Relaxed structures: Ti2N2O

A uniaxial stress strained Ti2N2O along [100]. Positive strain is tensile. Indices refer to the conventional cell of the ordered crystal (Cmc21). The atoms and the rest of the lattice relaxed, so that the only stress is the imposed one.

Ti2N2O (Cmc21), +0.5% uniaxial strain along [100], relaxed in PBEsol (Quantum ESPRESSO):
{"group": "Cmc2_1", "cell": {"a": 10.066, "b": 5.964, "c": 5.413}, "sites": [["N", "8b", 0.2268, 0.109, 0.6056], ["O", "4a", 0, 0.1968, 0.2398], ["Ti", "8b", 0.1778, 0.1575, 0.2709]]}

Ti2N2O (Cmc21), +1.5% uniaxial strain along [100], relaxed in PBEsol (Quantum ESPRESSO):
{"group": "Cmc2_1", "cell": {"a": 10.166, "b": 5.932, "c": 5.394}, "sites": [["N", "8b", 0.226, 0.1087, 0.6057], ["O", "4a", 0, 0.1987, 0.2397], ["Ti", "8b", 0.1765, 0.1593, 0.2708]]}

Ti2N2O (Cmc21), +1.5% uniaxial strain along [100], other dimensions held, relaxed in PBEsol (Quantum ESPRESSO):
{"group": "Cmc2_1", "cell": {"a": 10.166, "b": 5.979, "c": 5.423}, "sites": [["N", "8b", 0.2278, 0.1092, 0.6046], ["O", "4a", 0, 0.191, 0.2427], ["Ti", "8b", 0.1773, 0.1566, 0.2704]]}
